Relaxed structures: Mg4Pt2GaSi

In Mg4Pt2GaSi, every Mg atom was replaced by Al, Zn or Ag. Each began in the structure of Mg4Pt2GaSi, and the atoms and the lattice relaxed within its symmetry.

Mg4Pt2GaSi (P-6m2), relaxed in r2SCAN-L (VASP):
{"group": "P-6m2", "cell": {"a": 4.326, "c": 8.518}, "sites": [["Ga", "1e", "2/3", "1/3", 0], ["Mg", "2g", 0, 0, 0.3318], ["Mg", "2h", "1/3", "2/3", 0.1644], ["Pt", "1a", 0, 0, 0], ["Pt", "1d", "1/3", "2/3", 0.5], ["Si", "1f", "2/3", "1/3", 0.5]]}

Mg4Pt2GaSi (P-6m2), relaxed in r2SCAN+rVV10+SOC (our DFT code):
{"group": "P-6m2", "cell": {"a": 4.303, "c": 8.52}, "sites": [["Ga", "1e", "2/3", "1/3", 0], ["Mg", "2g", 0, 0, 0.3324], ["Mg", "2h", "1/3", "2/3", 0.1647], ["Pt", "1a", 0, 0, 0], ["Pt", "1d", "1/3", "2/3", 0.5], ["Si", "1f", "2/3", "1/3", 0.5]]}

Mg4Pt2GaSi (P-6m2), relaxed in HSE06 (our DFT code):
{"group": "P-6m2", "cell": {"a": 4.316, "c": 8.566}, "sites": [["Ga", "1e", "2/3", "1/3", 0], ["Mg", "2g", 0, 0, 0.3323], ["Mg", "2h", "1/3", "2/3", 0.1647], ["Pt", "1a", 0, 0, 0], ["Pt", "1d", "1/3", "2/3", 0.5], ["Si", "1f", "2/3", "1/3", 0.5]]}

Mg4Pt2GaSi (P-6m2), relaxed in HISS (our DFT code):
{"group": "P-6m2", "cell": {"a": 4.3, "c": 8.567}, "sites": [["Ga", "1e", "2/3", "1/3", 0], ["Mg", "2g", 0, 0, 0.3328], ["Mg", "2h", "1/3", "2/3", 0.164], ["Pt", "1a", 0, 0, 0], ["Pt", "1d", "1/3", "2/3", 0.5], ["Si", "1f", "2/3", "1/3", 0.5]]}

Al4Pt2GaSi (P-6m2), unstable to distortion according to a learned potential, relaxed in PBEsol (our DFT code):
{"group": "P-6m2", "cell": {"a": 4.425, "c": 7.511}, "sites": [["Al", "2g", 0, 0, 0.3321], ["Al", "2h", "1/3", "2/3", 0.1697], ["Ga", "1e", "2/3", "1/3", 0], ["Pt", "1a", 0, 0, 0], ["Pt", "1d", "1/3", "2/3", 0.5], ["Si", "1f", "2/3", "1/3", 0.5]]}

Al4Pt2GaSi (P-6m2), unstable to distortion according to a learned potential, relaxed in r2SCAN+rVV10+SOC (our DFT code):
{"group": "P-6m2", "cell": {"a": 4.411, "c": 7.503}, "sites": [["Al", "2g", 0, 0, 0.3322], ["Al", "2h", "1/3", "2/3", 0.1696], ["Ga", "1e", "2/3", "1/3", 0], ["Pt", "1a", 0, 0, 0], ["Pt", "1d", "1/3", "2/3", 0.5], ["Si", "1f", "2/3", "1/3", 0.5]]}

Al4Pt2GaSi (P-6m2), unstable to distortion according to a learned potential, relaxed in HSE06 (our DFT code):
{"group": "P-6m2", "cell": {"a": 4.427, "c": 7.512}, "sites": [["Al", "2g", 0, 0, 0.3315], ["Al", "2h", "1/3", "2/3", 0.1705], ["Ga", "1e", "2/3", "1/3", 0], ["Pt", "1a", 0, 0, 0], ["Pt", "1d", "1/3", "2/3", 0.5], ["Si", "1f", "2/3", "1/3", 0.5]]}

Al4Pt2GaSi (P-6m2), unstable to distortion according to a learned potential, relaxed in HISS (our DFT code):
{"group": "P-6m2", "cell": {"a": 4.402, "c": 7.488}, "sites": [["Al", "2g", 0, 0, 0.3316], ["Al", "2h", "1/3", "2/3", 0.1701], ["Ga", "1e", "2/3", "1/3", 0], ["Pt", "1a", 0, 0, 0], ["Pt", "1d", "1/3", "2/3", 0.5], ["Si", "1f", "2/3", "1/3", 0.5]]}

Zn4Pt2GaSi (P-6m2), relaxed in r2SCAN-L (VASP):
{"group": "P-6m2", "cell": {"a": 4.22, "c": 8.066}, "sites": [["Ga", "1e", "2/3", "1/3", 0], ["Pt", "1a", 0, 0, 0], ["Pt", "1d", "1/3", "2/3", 0.5], ["Si", "1f", "2/3", "1/3", 0.5], ["Zn", "2g", 0, 0, 0.324], ["Zn", "2h", "1/3", "2/3", 0.1689]]}

Zn4Pt2GaSi (P-6m2), relaxed in r2SCAN+rVV10+SOC (our DFT code):
{"group": "P-6m2", "cell": {"a": 4.182, "c": 7.982}, "sites": [["Ga", "1e", "2/3", "1/3", 0], ["Pt", "1a", 0, 0, 0], ["Pt", "1d", "1/3", "2/3", 0.5], ["Si", "1f", "2/3", "1/3", 0.5], ["Zn", "2g", 0, 0, 0.3237], ["Zn", "2h", "1/3", "2/3", 0.1688]]}

Zn4Pt2GaSi (P-6m2), relaxed in HSE06 (our DFT code):
{"group": "P-6m2", "cell": {"a": 4.206, "c": 8.083}, "sites": [["Ga", "1e", "2/3", "1/3", 0], ["Pt", "1a", 0, 0, 0], ["Pt", "1d", "1/3", "2/3", 0.5], ["Si", "1f", "2/3", "1/3", 0.5], ["Zn", "2g", 0, 0, 0.3239], ["Zn", "2h", "1/3", "2/3", 0.1694]]}

Zn4Pt2GaSi (P-6m2), relaxed in HISS (our DFT code):
{"group": "P-6m2", "cell": {"a": 4.185, "c": 8.051}, "sites": [["Ga", "1e", "2/3", "1/3", 0], ["Pt", "1a", 0, 0, 0], ["Pt", "1d", "1/3", "2/3", 0.5], ["Si", "1f", "2/3", "1/3", 0.5], ["Zn", "2g", 0, 0, 0.3244], ["Zn", "2h", "1/3", "2/3", 0.1687]]}

Ag4Pt2GaSi (P-6m2), relaxed in PBEsol (our DFT code):
{"group": "P-6m2", "cell": {"a": 4.229, "c": 8.647}, "sites": [["Ag", "2g", 0, 0, 0.3307], ["Ag", "2h", "1/3", "2/3", 0.1704], ["Ga", "1e", "2/3", "1/3", 0], ["Pt", "1a", 0, 0, 0], ["Pt", "1d", "1/3", "2/3", 0.5], ["Si", "1f", "2/3", "1/3", 0.5]]}

Ag4Pt2GaSi (P-6m2), relaxed in r2SCAN+rVV10+SOC (our DFT code):
{"group": "P-6m2", "cell": {"a": 4.218, "c": 8.795}, "sites": [["Ag", "2g", 0, 0, 0.3291], ["Ag", "2h", "1/3", "2/3", 0.1715], ["Ga", "1e", "2/3", "1/3", 0], ["Pt", "1a", 0, 0, 0], ["Pt", "1d", "1/3", "2/3", 0.5], ["Si", "1f", "2/3", "1/3", 0.5]]}

Ag4Pt2GaSi (P-6m2), relaxed in HSE06 (our DFT code):
{"group": "P-6m2", "cell": {"a": 4.245, "c": 8.928}, "sites": [["Ag", "2g", 0, 0, 0.331], ["Ag", "2h", "1/3", "2/3", 0.1711], ["Ga", "1e", "2/3", "1/3", 0], ["Pt", "1a", 0, 0, 0], ["Pt", "1d", "1/3", "2/3", 0.5], ["Si", "1f", "2/3", "1/3", 0.5]]}

Ag4Pt2GaSi (P-6m2), relaxed in HISS (our DFT code):
{"group": "P-6m2", "cell": {"a": 4.232, "c": 8.943}, "sites": [["Ag", "2g", 0, 0, 0.3315], ["Ag", "2h", "1/3", "2/3", 0.171], ["Ga", "1e", "2/3", "1/3", 0], ["Pt", "1a", 0, 0, 0], ["Pt", "1d", "1/3", "2/3", 0.5], ["Si", "1f", "2/3", "1/3", 0.5]]}

Ag4Pt2GaSi (P-6m2), held on the lattice of Mg4Pt2GaSi, relaxed in r2SCAN (our DFT code):
{"group": "P-6m2", "cell": {"a": 4.316, "c": 8.562}, "sites": [["Ag", "2g", 0, 0, 0.3319], ["Ag", "2h", "1/3", "2/3", 0.1689], ["Ga", "1e", "2/3", "1/3", 0], ["Pt", "1a", 0, 0, 0], ["Pt", "1d", "1/3", "2/3", 0.5], ["Si", "1f", "2/3", "1/3", 0.5]]}

Ag4Pt2GaSi (P-6m2), held on the lattice of Mg4Pt2GaSi, relaxed in PBEsol (our DFT code):
{"group": "P-6m2", "cell": {"a": 4.311, "c": 8.523}, "sites": [["Ag", "2g", 0, 0, 0.3322], ["Ag", "2h", "1/3", "2/3", 0.1685], ["Ga", "1e", "2/3", "1/3", 0], ["Pt", "1a", 0, 0, 0], ["Pt", "1d", "1/3", "2/3", 0.5], ["Si", "1f", "2/3", "1/3", 0.5]]}

Ag4Pt2GaSi (P-6m2), held on the lattice of Mg4Pt2GaSi, relaxed in r2SCAN+rVV10+SOC (our DFT code):
{"group": "P-6m2", "cell": {"a": 4.303, "c": 8.519}, "sites": [["Ag", "2g", 0, 0, 0.3316], ["Ag", "2h", "1/3", "2/3", 0.1689], ["Ga", "1e", "2/3", "1/3", 0], ["Pt", "1a", 0, 0, 0], ["Pt", "1d", "1/3", "2/3", 0.5], ["Si", "1f", "2/3", "1/3", 0.5]]}

Ag4Pt2GaSi (P-6m2), held on the lattice of Mg4Pt2GaSi, relaxed in HSE06 (our DFT code):
{"group": "P-6m2", "cell": {"a": 4.316, "c": 8.566}, "sites": [["Ag", "2g", 0, 0, 0.3328], ["Ag", "2h", "1/3", "2/3", 0.1694], ["Ga", "1e", "2/3", "1/3", 0], ["Pt", "1a", 0, 0, 0], ["Pt", "1d", "1/3", "2/3", 0.5], ["Si", "1f", "2/3", "1/3", 0.5]]}

Ag4Pt2GaSi (P-6m2), held on the lattice of Mg4Pt2GaSi, relaxed in HISS (our DFT code):
{"group": "P-6m2", "cell": {"a": 4.3, "c": 8.566}, "sites": [["Ag", "2g", 0, 0, 0.3333], ["Ag", "2h", "1/3", "2/3", 0.1693], ["Ga", "1e", "2/3", "1/3", 0], ["Pt", "1a", 0, 0, 0], ["Pt", "1d", "1/3", "2/3", 0.5], ["Si", "1f", "2/3", "1/3", 0.5]]}
